Relaxed structures from a DFT study of Te on Sb's site in AlSb (F-43m)

They can include metastable forms, forms that only their symmetry keeps from distorting, and reference structures, such as a clean host or a free molecule. Many lattices were held, and may come from another functional.

A supercell with the defect (32 Al, 31 Sb and 1 Te atoms, charge +1), relaxed in r2SCAN:
64
Lattice="0 12.3673 0 -12.3673 0 0 0 0 12.3673" pbc="T T T"
Al -3.107 3.092 0
Al -0.001 6.197 0
Al -6.171 12.366 -0.001
Te -10.821 1.547 1.545
Sb -4.639 1.545 1.546
Sb -1.552 4.64 1.528
Sb -10.822 7.73 1.546
Sb -4.637 7.729 1.546
Sb -7.726 10.815 1.527
Sb -7.727 4.643 1.564
Sb -1.551 10.819 1.565
Al -3.106 0 3.093
Al -6.171 3.094 3.092
Al -0.053 3.146 3.145
Al -9.276 6.198 3.093
Al -3.093 6.185 3.097
Al -6.182 9.273 3.097
Al 0 9.265 3.093
Al -9.22 12.315 3.144
Sb -1.549 1.527 4.641
Sb -7.726 1.566 4.643
Sb -10.806 4.644 4.643
Sb -4.637 4.64 4.64
Sb -7.728 7.73 4.64
Sb -1.548 7.73 4.64
Sb -10.838 10.82 4.643
Sb -4.639 10.82 4.64
Al -0.001 0 6.197
Al -9.276 3.094 6.197
Al -3.093 3.096 6.184
Al -6.182 6.186 6.186
Al -0.007 6.187 6.186
Al -9.27 9.274 6.185
Al -3.094 9.274 6.185
Al -6.182 12.363 6.185
Sb -10.822 1.546 7.73
Sb -4.637 1.545 7.73
Sb -7.728 4.639 7.731
Sb -1.548 4.639 7.729
Sb -10.821 7.73 7.73
Sb -4.638 7.729 7.73
Sb -7.728 10.819 7.729
Sb -1.548 10.82 7.73
Al -9.275 -0.001 9.261
Al -6.182 3.096 9.273
Al 0 3.094 9.263
Al -9.27 6.186 9.273
Al -3.094 6.185 9.274
Al -6.181 9.274 9.273
Al -0.006 9.273 9.273
Al -3.092 12.363 9.275
Sb -7.726 1.527 10.816
Sb -1.549 1.566 10.819
Sb -10.839 4.644 10.818
Sb -4.639 4.639 10.82
Sb -7.728 7.729 10.82
Sb -1.548 7.73 10.82
Sb -10.805 10.817 10.815
Sb -4.637 10.819 10.82
Al -9.221 3.146 12.312
Al -0.053 12.314 12.314
Al -6.182 6.186 12.362
Al -9.276 9.262 12.365
Al -3.093 9.274 12.362

A supercell with the defect (108 Al, 107 Sb and 1 Te atoms, charge +1), relaxed in r2SCAN:
216
Lattice="0 18.5509 0 -18.5509 0 0 0 0 18.5509" pbc="T T T"
Al -12.348 0.003 0.003
Al -3.114 3.087 0.003
Al -18.549 6.203 0.003
Al -6.185 6.185 0
Al -3.094 9.277 0
Al -12.364 12.365 -0.001
Al -6.183 12.368 -0.002
Al -9.274 15.457 0
Te -17.003 1.546 1.544
Sb -10.81 1.55 1.547
Sb -7.73 4.64 1.546
Sb -1.55 4.638 1.527
Sb -17.006 7.747 1.547
Sb -10.822 7.729 1.546
Sb -4.636 7.727 1.545
Sb -13.911 10.822 1.545
Sb -7.729 10.821 1.546
Sb -1.549 10.822 1.546
Sb -17.004 13.898 1.542
Sb -10.823 13.914 1.545
Sb -4.637 13.915 1.547
Sb -13.911 16.999 1.526
Sb -7.73 17.003 1.546
Sb -4.653 1.543 1.551
Sb -13.91 4.645 1.565
Sb -1.551 17 1.568
Al -12.346 3.097 3.093
Al -6.191 3.096 3.096
Al -0.054 3.145 3.148
Al -15.46 6.21 3.092
Al -9.273 6.189 3.09
Al -3.094 6.185 3.097
Al -12.364 9.28 3.089
Al -6.183 9.276 3.092
Al -0.005 9.284 3.097
Al -15.456 12.361 3.094
Al -9.275 12.367 3.092
Al -3.094 12.367 3.092
Al -18.546 15.439 3.09
Al -12.365 15.456 3.097
Al -6.186 15.457 3.092
Al -15.405 18.497 3.148
Al -9.27 18.549 3.094
Al -3.115 18.548 3.096
Sb -7.732 1.547 4.64
Sb -1.549 1.524 4.644
Sb -13.91 1.57 4.643
Sb -16.987 4.645 4.642
Sb -4.639 4.637 4.638
Sb -10.82 4.651 4.644
Sb -13.912 7.744 4.642
Sb -7.729 7.731 4.638
Sb -1.547 7.731 4.638
Sb -17.006 10.823 4.64
Sb -10.821 10.822 4.638
Sb -4.638 10.822 4.638
Sb -13.914 13.912 4.637
Sb -7.73 13.912 4.638
Sb -1.548 13.912 4.64
Sb -17.025 17.003 4.647
Sb -10.821 17.006 4.637
Sb -4.645 16.999 4.649
Al -6.188 0.002 6.188
Al -0.001 0.001 6.211
Al -15.46 3.096 6.207
Al -9.276 3.095 6.185
Al -3.094 3.098 6.186
Al -12.369 6.194 6.186
Al -6.185 6.186 6.185
Al -0.008 6.188 6.187
Al -15.463 9.282 6.188
Al -9.274 9.277 6.184
Al -3.094 9.277 6.185
Al -12.365 12.366 6.185
Al -6.184 12.367 6.184
Al -0.001 12.367 6.186
Al -15.452 15.456 6.187
Al -9.275 15.458 6.185
Al -3.091 15.457 6.189
Al -12.366 18.547 6.185
Sb -10.823 1.548 7.728
Sb -4.637 1.545 7.729
Sb -17.006 1.55 7.746
Sb -13.912 4.65 7.736
Sb -7.73 4.638 7.73
Sb -1.547 4.638 7.731
Sb -17.006 7.729 7.728
Sb -10.82 7.732 7.731
Sb -4.638 7.73 7.73
Sb -13.913 10.822 7.731
Sb -7.729 10.821 7.73
Sb -1.547 10.821 7.73
Sb -17.006 13.914 7.728
Sb -10.821 13.913 7.73
Sb -4.638 13.911 7.731
Sb -13.913 17.006 7.731
Sb -7.731 17.004 7.731
Sb -1.551 17.001 7.742
Al -9.276 0 9.274
Al -3.097 0.002 9.28
Al -12.366 3.094 9.275
Al -6.184 3.094 9.275
Al -0.005 3.098 9.284
Al -15.462 6.19 9.28
Al -9.275 6.185 9.276
Al -3.094 6.186 9.276
Al -12.366 9.277 9.276
Al -6.185 9.276 9.276
Al -0.002 9.276 9.275
Al -15.458 12.367 9.275
Al -9.275 12.367 9.275
Al -3.093 12.366 9.276
Al -12.365 15.457 9.276
Al -6.184 15.458 9.275
Al 0.001 15.455 9.279
Al -15.456 18.549 9.281
Sb -13.911 1.546 10.82
Sb -7.73 1.545 10.821
Sb -1.548 1.546 10.823
Sb -17.005 4.64 10.823
Sb -10.821 4.638 10.821
Sb -4.638 4.638 10.822
Sb -13.913 7.731 10.822
Sb -7.729 7.729 10.821
Sb -1.546 7.729 10.821
Sb -17.005 10.821 10.821
Sb -10.821 10.821 10.822
Sb -4.638 10.82 10.822
Sb -13.913 13.912 10.82
Sb -7.729 13.912 10.821
Sb -1.547 13.911 10.822
Sb -17.005 17.002 10.821
Sb -10.82 17.004 10.82
Sb -4.639 17.004 10.823
Al -12.363 0.001 12.363
Al -6.184 -0.001 12.368
Al -15.455 3.095 12.36
Al -9.275 3.093 12.366
Al -3.094 3.092 12.367
Al -12.365 6.185 12.365
Al -6.184 6.184 12.367
Al 0 6.186 12.366
Al -15.458 9.275 12.366
Al -9.275 9.276 12.366
Al -3.093 9.275 12.367
Al -12.366 12.367 12.366
Al -6.184 12.366 12.366
Al -0.001 12.366 12.367
Al -15.46 15.455 12.363
Al -9.274 15.458 12.366
Al -3.094 15.457 12.366
Al -0.004 18.546 12.36
Sb -17.003 1.541 13.897
Sb -10.822 1.545 13.914
Sb -4.636 1.546 13.915
Sb -13.913 4.637 13.911
Sb -7.729 4.637 13.913
Sb -1.547 4.639 13.911
Sb -17.006 7.728 13.914
Sb -10.821 7.729 13.912
Sb -4.637 7.728 13.913
Sb -13.913 10.82 13.912
Sb -7.729 10.82 13.913
Sb -1.546 10.82 13.913
Sb -17.005 13.913 13.913
Sb -10.819 13.911 13.912
Sb -4.638 13.912 13.913
Sb -13.905 16.996 13.903
Sb -7.73 17.004 13.913
Sb -1.547 17.005 13.912
Al -18.546 3.088 15.437
Al -15.456 18.547 15.433
Al -9.274 0 15.457
Al -12.364 3.098 15.455
Al -6.185 3.091 15.457
Al -15.452 6.187 15.455
Al -9.274 6.186 15.456
Al -3.092 6.184 15.459
Al -12.365 9.277 15.456
Al -6.183 9.275 15.458
Al 0 9.276 15.457
Al -15.461 12.363 15.453
Al -9.274 12.366 15.457
Al -3.094 12.365 15.456
Al -12.363 15.456 15.456
Al -6.184 15.457 15.457
Al -0.007 15.455 15.454
Al -3.093 18.546 15.457
Sb -13.91 1.525 16.998
Sb -7.73 1.545 17.003
Sb -1.547 1.566 17.003
Sb -17.023 4.643 17
Sb -10.82 4.637 17.005
Sb -4.64 4.638 17.004
Sb -13.913 7.731 17.005
Sb -7.729 7.729 17.004
Sb -1.548 7.731 17.004
Sb -17.005 10.82 17.002
Sb -10.82 10.82 17.004
Sb -4.638 10.821 17.005
Sb -13.907 13.904 16.995
Sb -7.729 13.913 17.005
Sb -1.546 13.911 17.005
Sb -16.986 16.999 16.997
Sb -10.82 17.003 17.003
Sb -4.638 17.005 17.006
Al -15.404 3.147 18.495
Al -9.269 3.096 18.547
Al -12.364 6.187 18.544
Al -15.455 9.282 18.546
Al -9.274 9.275 18.548
Al -0.004 12.36 18.546
Al -15.458 15.435 18.545
Al -3.094 15.456 18.545
Al -6.19 18.547 18.548
Al -0.054 18.494 18.497

A supercell with the defect (32 Al, 31 Sb and 1 Te atoms, charge +1), relaxed in HSE06 with r2SCAN's correction to the forces for the k-mesh:
64
Lattice="0 12.3073 0 -12.3073 0 0 0 0 12.3073" pbc="T T T"
Te -10.769 1.539 1.539
Sb -4.615 1.538 1.538
Sb -1.544 4.622 1.522
Sb -10.769 7.692 1.538
Sb -4.616 7.692 1.539
Sb -7.687 10.763 1.521
Sb -7.687 4.62 1.555
Sb -1.542 10.765 1.556
Al -3.09 -0.001 3.079
Al -6.138 3.079 3.077
Al -0.056 3.134 3.132
Al -9.229 6.168 3.078
Al -3.079 6.157 3.083
Al -6.152 9.228 3.082
Al 0 9.218 3.078
Al -9.173 12.253 3.131
Sb -1.543 1.522 4.621
Sb -7.686 1.556 4.619
Sb -10.753 4.621 4.62
Sb -4.614 4.619 4.62
Sb -7.69 7.693 4.62
Sb -1.542 7.692 4.619
Sb -10.785 10.766 4.619
Sb -4.618 10.766 4.619
Al -0.001 -0.001 6.167
Al -9.23 3.078 6.165
Al -3.079 3.082 6.156
Al -6.152 6.156 6.157
Al -0.006 6.157 6.156
Al -9.226 9.229 6.155
Al -3.08 9.229 6.156
Al -6.152 12.303 6.155
Sb -10.769 1.538 7.692
Sb -4.615 1.538 7.692
Sb -7.691 4.617 7.694
Sb -1.543 4.619 7.692
Sb -10.77 7.692 7.692
Sb -4.616 7.692 7.692
Sb -7.689 10.765 7.691
Sb -1.542 10.766 7.693
Al -6.152 3.081 9.228
Al -0.001 3.079 9.216
Al -9.226 6.155 9.228
Al -3.081 6.156 9.228
Al -6.151 9.228 9.227
Al -0.006 9.228 9.228
Al -9.229 12.306 9.216
Al -3.078 12.302 9.228
Sb -7.688 1.52 10.765
Sb -1.543 1.556 10.764
Sb -10.787 4.619 10.765
Sb -4.619 4.618 10.766
Sb -7.69 7.69 10.764
Sb -1.543 7.693 10.766
Sb -10.753 10.764 10.764
Sb -4.614 10.764 10.766
Al -9.174 3.133 12.252
Al -3.09 3.079 12.306
Al -6.152 6.157 12.301
Al -0.001 6.168 12.306
Al -9.229 9.217 12.305
Al -3.078 9.23 12.303
Al -6.138 12.306 12.306
Al -0.055 12.253 12.251

A supercell with the defect (32 Al, 31 Sb and 1 Te atoms, charge +1), relaxed in PBEsol with r2SCAN's correction to the forces for the k-mesh:
64
Lattice="0 12.3379 0 -12.3379 0 0 0 0 12.3379" pbc="T T T"
Te -10.796 1.542 1.542
Sb -4.627 1.542 1.542
Sb -1.546 4.631 1.522
Sb -10.796 7.711 1.542
Sb -4.627 7.711 1.542
Sb -7.707 10.791 1.522
Sb -7.707 4.631 1.563
Sb -1.546 10.791 1.563
Al -6.153 3.087 3.087
Al -0.052 3.136 3.136
Al -9.251 6.185 3.087
Al -3.085 6.169 3.088
Al -0.002 9.237 3.087
Al -6.168 9.253 3.088
Al -9.202 12.286 3.136
Al -3.101 12.335 3.087
Sb -1.546 1.521 4.631
Sb -7.707 1.563 4.631
Sb -10.775 4.631 4.631
Sb -4.624 4.632 4.632
Sb -7.706 7.714 4.632
Sb -1.547 7.708 4.632
Sb -10.816 10.791 4.631
Sb -4.63 10.791 4.632
Al -9.251 3.087 6.185
Al -3.085 3.088 6.169
Al -6.166 6.172 6.172
Al -0.004 6.169 6.169
Al -9.25 9.253 6.169
Al -3.087 9.25 6.172
Al -6.168 12.334 6.169
Al -0.002 12.335 6.185
Sb -10.796 1.542 7.711
Sb -4.627 1.542 7.711
Sb -7.706 4.632 7.715
Sb -1.547 4.632 7.708
Sb -10.796 7.711 7.711
Sb -4.627 7.711 7.711
Sb -7.706 10.791 7.708
Sb -1.547 10.791 7.715
Al -0.002 3.087 9.237
Al -9.251 12.335 9.237
Al -6.168 3.088 9.253
Al -9.25 6.169 9.253
Al -3.087 6.172 9.25
Al -6.166 9.25 9.25
Al -0.004 9.253 9.253
Al -3.085 12.334 9.253
Sb -7.707 1.521 10.792
Sb -1.546 1.563 10.792
Sb -10.816 4.631 10.792
Sb -4.63 4.632 10.791
Sb -7.706 7.708 10.791
Sb -1.547 7.714 10.791
Sb -10.775 10.791 10.792
Sb -4.624 10.791 10.791
Al -9.202 3.136 12.286
Al -3.101 3.087 12.335
Al -6.168 6.169 12.334
Al -0.002 6.185 12.335
Al -9.251 9.237 12.335
Al -3.085 9.253 12.334
Al -6.153 12.335 12.335
Al -0.052 12.286 12.286
